Relaxed structures: ZnGeCSe

The amount of Ga in strained ZnGeCSe was varied, by putting it in place of one Ge atom in cells of 32 and 16 atoms. In each cell the atoms and the lattice normal to the strained plane relaxed.

ZnGeCSe (I212121), under +3% of biaxial strain in the (100) plane (on the ordered crystal's own axes), relaxed in PBEsol (VASP):
{"group": "I2_12_12_1", "cell": {"a": 4.748, "b": 5.256, "c": 10.92}, "sites": [["C", "4b", 0.25, 0.4732, 0.5], ["Ge", "4c", 0, 0.25, 0.405], ["Se", "4a", 0.2386, 0, 0.75], ["Zn", "4c", 0, 0.25, 0.9225]]}

Ga substituting for Ge in ZnGeCSe (I212121), under +3% of biaxial strain in the (100) plane (on the ordered crystal's own axes), 12.5% Ga, relaxed in PBEsol (VASP) (doubtful):
32
Lattice="5.243 0 -4.7272 -5.2687 0 -4.7546 -0.0128 10.9198 -4.7409" pbc="T T T"
Ge -0.009 3.756 -10.66
Zn -0.019 9.055 -10.673
C -1.205 2.721 -9.483
C -1.483 8.2 -9.491
C 3.782 8.167 -9.461
Se 1.283 10.879 -9.524
Se 1.278 5.486 -9.403
Ge -0.022 1.692 -8.297
Zn -2.648 3.586 -8.286
Zn 2.603 3.586 -8.307
Zn -0.022 7.365 -8.297
Ge -2.652 9.232 -8.292
Ge 2.607 9.232 -8.301
Se -1.323 5.486 -7.19
Se -1.337 0.001 -7.054
C 1.16 2.721 -7.11
Se 3.921 5.447 -7.147
C -3.827 8.167 -7.132
C 1.438 8.2 -7.102
Se -1.327 10.879 -7.069
Zn 2.612 1.85 -5.919
Zn -2.644 1.906 -5.933
Ge -0.036 3.756 -5.933
Ge -2.644 7.151 -5.933
Ge 2.612 7.16 -5.919
Zn -0.026 9.055 -5.92
Se -3.951 0.001 -4.812
C -1.207 2.752 -4.769
Se 1.303 5.447 -4.692
Ga -0.01 1.722 -3.556
Zn -0.01 7.309 -3.556
C 1.188 2.752 -2.343

Ga substituting for Ge in ZnGeCSe (I212121), under +3% of biaxial strain in the (100) plane (on the ordered crystal's own axes), 25% Ga, relaxed in PBEsol (VASP) (doubtful):
16
Lattice="-2.6169 -5.4599 2.3622 2.6169 -5.4599 -2.3622 5.2778 0 4.7713" pbc="T T T"
Se 1.301 -5.435 0.082
Ge 0.005 -9.229 1.187
Zn 2.631 -7.324 1.182
Zn 0.005 -3.541 1.187
Ge 2.631 -1.698 1.198
Se 3.945 -5.509 2.349
Se -1.29 -5.435 2.291
C 1.443 -2.715 2.346
C 1.196 -8.203 2.373
Zn 2.644 -9.086 3.573
Ge 5.275 -7.158 3.585
Ga 2.644 -3.733 3.573
Zn 5.275 -1.864 3.601
C 4.093 -8.203 4.772
Se 1.344 -5.509 4.796
C 3.846 -2.715 4.799
